Relaxed structures: MoIr3Al2

In MoIr3Al2, a fraction x of the Ir atoms was replaced by Ru. Every composition used one cell of 12 atoms with 6 of these sites, and the atoms and the lattice relaxed.

MoIr3Al2 (P4/mmm), relaxed in optPBE-vdW (VASP):
{"group": "P4/mmm", "cell": {"a": 2.91, "c": 10.114}, "sites": [["Al", "2g", 0, 0, 0.3438], ["Ir", "1d", 0.5, 0.5, 0.5], ["Ir", "2h", 0.5, 0.5, 0.1859], ["Mo", "1a", 0, 0, 0]]}

MoIr3Al2 (P4/mmm), relaxed in HSE06 (our DFT code):
{"group": "P4/mmm", "cell": {"a": 2.871, "c": 9.963}, "sites": [["Al", "2g", 0, 0, 0.3439], ["Ir", "1d", 0.5, 0.5, 0.5], ["Ir", "2h", 0.5, 0.5, 0.1874], ["Mo", "1a", 0, 0, 0]]}

MoIr3Al2 (P4/mmm), relaxed in HSE12s (our DFT code):
{"group": "P4/mmm", "cell": {"a": 2.863, "c": 9.937}, "sites": [["Al", "2g", 0, 0, 0.3438], ["Ir", "1d", 0.5, 0.5, 0.5], ["Ir", "2h", 0.5, 0.5, 0.188], ["Mo", "1a", 0, 0, 0]]}

MoIr3Al2 (P4/mmm), relaxed in vdW-DF-cx (SIESTA):
{"group": "P4/mmm", "cell": {"a": 2.881, "c": 10.087}, "sites": [["Al", "2g", 0, 0, 0.3432], ["Ir", "1d", 0.5, 0.5, 0.5], ["Ir", "2h", 0.5, 0.5, 0.1833], ["Mo", "1a", 0, 0, 0]]}

Mo2RuIr5Al4 (I4/mmm), relaxed in PBEsol (our DFT code):
{"group": "I4/mmm", "cell": {"a": 4.068, "c": 19.852}, "sites": [["Al", "8g", 0, 0.5, 0.0766], ["Ir", "2a", 0, 0, 0], ["Ir", "4e", 0, 0, 0.1576], ["Ir", "4e", 0, 0, 0.3429], ["Mo", "4d", 0, 0.5, 0.25], ["Ru", "2b", 0, 0, 0.5]]}

Mo2RuIr5Al4 (I4/mmm), relaxed in optPBE-vdW (VASP):
{"group": "I4/mmm", "cell": {"a": 4.122, "c": 20.074}, "sites": [["Al", "8g", 0, 0.5, 0.0765], ["Ir", "2a", 0, 0, 0], ["Ir", "4e", 0, 0, 0.1572], ["Ir", "4e", 0, 0, 0.3433], ["Mo", "4d", 0, 0.5, 0.25], ["Ru", "2b", 0, 0, 0.5]]}

Mo2RuIr5Al4 (I4/mmm), relaxed in HSE06 (our DFT code):
{"group": "I4/mmm", "cell": {"a": 4.067, "c": 19.765}, "sites": [["Al", "8g", 0, 0.5, 0.0763], ["Ir", "2a", 0, 0, 0], ["Ir", "4e", 0, 0, 0.1563], ["Ir", "4e", 0, 0, 0.3437], ["Mo", "4d", 0, 0.5, 0.25], ["Ru", "2b", 0, 0, 0.5]]}

MoRu2IrAl2 (I4mm), relaxed in PBEsol (our DFT code):
{"group": "I4mm", "cell": {"a": 4.171, "c": 18.758}, "sites": [["Al", "4b", 0, 0.5, 0.1705], ["Al", "4b", 0, 0.5, 0.3285], ["Ir", "2a", 0, 0, 0.4095], ["Ir", "2a", 0, 0, 0.75], ["Mo", "4b", 0, 0.5, 0.0016], ["Ru", "2a", 0, 0, 0.0887], ["Ru", "2a", 0, 0, 0.2494], ["Ru", "2a", 0, 0, 0.5894], ["Ru", "2a", 0, 0, 0.9119]]}

MoRu2IrAl2 (I4mm), relaxed in optPBE-vdW (VASP):
{"group": "I4mm", "cell": {"a": 4.22, "c": 19.005}, "sites": [["Al", "4b", 0, 0.5, 0.1706], ["Al", "4b", 0, 0.5, 0.3283], ["Ir", "2a", 0, 0, 0.4089], ["Ir", "2a", 0, 0, 0.7501], ["Mo", "4b", 0, 0.5, 0.0017], ["Ru", "2a", 0, 0, 0.089], ["Ru", "2a", 0, 0, 0.2492], ["Ru", "2a", 0, 0, 0.5897], ["Ru", "2a", 0, 0, 0.9118]]}

MoRu2IrAl2 (I4mm), relaxed in r2SCAN+SOC (our DFT code):
{"group": "I4mm", "cell": {"a": 4.186, "c": 18.796}, "sites": [["Al", "4b", 0, 0.5, 0.1708], ["Al", "4b", 0, 0.5, 0.3282], ["Ir", "2a", 0, 0, 0.4092], ["Ir", "2a", 0, 0, 0.75], ["Mo", "4b", 0, 0.5, 0.0016], ["Ru", "2a", 0, 0, 0.0888], ["Ru", "2a", 0, 0, 0.2494], ["Ru", "2a", 0, 0, 0.5897], ["Ru", "2a", 0, 0, 0.9115]]}

MoRu2IrAl2 (I4mm), relaxed in HSE06 (our DFT code):
{"group": "I4mm", "cell": {"a": 4.172, "c": 18.672}, "sites": [["Al", "4b", 0, 0.5, 0.1705], ["Al", "4b", 0, 0.5, 0.3284], ["Ir", "2a", 0, 0, 0.4096], ["Ir", "2a", 0, 0, 0.75], ["Mo", "4b", 0, 0.5, 0.0018], ["Ru", "2a", 0, 0, 0.0882], ["Ru", "2a", 0, 0, 0.2494], ["Ru", "2a", 0, 0, 0.5894], ["Ru", "2a", 0, 0, 0.9119]]}

MoRu2IrAl2 (I4mm), relaxed in HSE12s (our DFT code):
{"group": "I4mm", "cell": {"a": 4.162, "c": 18.601}, "sites": [["Al", "4b", 0, 0.5, 0.1705], ["Al", "4b", 0, 0.5, 0.3284], ["Ir", "2a", 0, 0, 0.4097], ["Ir", "2a", 0, 0, 0.75], ["Mo", "4b", 0, 0.5, 0.0019], ["Ru", "2a", 0, 0, 0.0881], ["Ru", "2a", 0, 0, 0.2494], ["Ru", "2a", 0, 0, 0.5893], ["Ru", "2a", 0, 0, 0.9119]]}

MoRu2IrAl2 (I4mm), relaxed in vdW-DF-cx (SIESTA):
{"group": "I4mm", "cell": {"a": 4.193, "c": 18.859}, "sites": [["Al", "4b", 0, 0.5, 0.1703], ["Al", "4b", 0, 0.5, 0.3287], ["Ir", "2a", 0, 0, 0.4099], ["Ir", "2a", 0, 0, 0.75], ["Mo", "4b", 0, 0.5, 0.0016], ["Ru", "2a", 0, 0, 0.0883], ["Ru", "2a", 0, 0, 0.2493], ["Ru", "2a", 0, 0, 0.589], ["Ru", "2a", 0, 0, 0.9123]]}

Mo2IrRu5Al4 (I4/mmm), relaxed in PBEsol (our DFT code):
{"group": "I4/mmm", "cell": {"a": 4.208, "c": 18.427}, "sites": [["Al", "8g", 0, 0.5, 0.0798], ["Ir", "2b", 0, 0, 0.5], ["Mo", "4d", 0, 0.5, 0.25], ["Ru", "2a", 0, 0, 0], ["Ru", "4e", 0, 0, 0.1634], ["Ru", "4e", 0, 0, 0.3374]]}

Mo2IrRu5Al4 (I4/mmm), relaxed in optPBE-vdW (VASP):
{"group": "I4/mmm", "cell": {"a": 4.254, "c": 18.684}, "sites": [["Al", "8g", 0, 0.5, 0.0796], ["Ir", "2b", 0, 0, 0.5], ["Mo", "4d", 0, 0.5, 0.25], ["Ru", "2a", 0, 0, 0], ["Ru", "4e", 0, 0, 0.163], ["Ru", "4e", 0, 0, 0.3378]]}

Mo2IrRu5Al4 (I4/mmm), relaxed in HSE06 (our DFT code):
{"group": "I4/mmm", "cell": {"a": 4.213, "c": 18.315}, "sites": [["Al", "8g", 0, 0.5, 0.0798], ["Ir", "2b", 0, 0, 0.5], ["Mo", "4d", 0, 0.5, 0.25], ["Ru", "2a", 0, 0, 0], ["Ru", "4e", 0, 0, 0.1643], ["Ru", "4e", 0, 0, 0.3368]]}

MoRu3Al2 (P4/mmm), relaxed in optPBE-vdW (VASP):
{"group": "P4/mmm", "cell": {"a": 3.024, "c": 9.252}, "sites": [["Al", "2g", 0, 0, 0.3434], ["Mo", "1a", 0, 0, 0], ["Ru", "1d", 0.5, 0.5, 0.5], ["Ru", "2h", 0.5, 0.5, 0.1726]]}

MoRu3Al2 (P4/mmm), relaxed in r2SCAN+SOC (our DFT code):
{"group": "P4/mmm", "cell": {"a": 3.009, "c": 9.124}, "sites": [["Al", "2g", 0, 0, 0.3442], ["Mo", "1a", 0, 0, 0], ["Ru", "1d", 0.5, 0.5, 0.5], ["Ru", "2h", 0.5, 0.5, 0.1709]]}
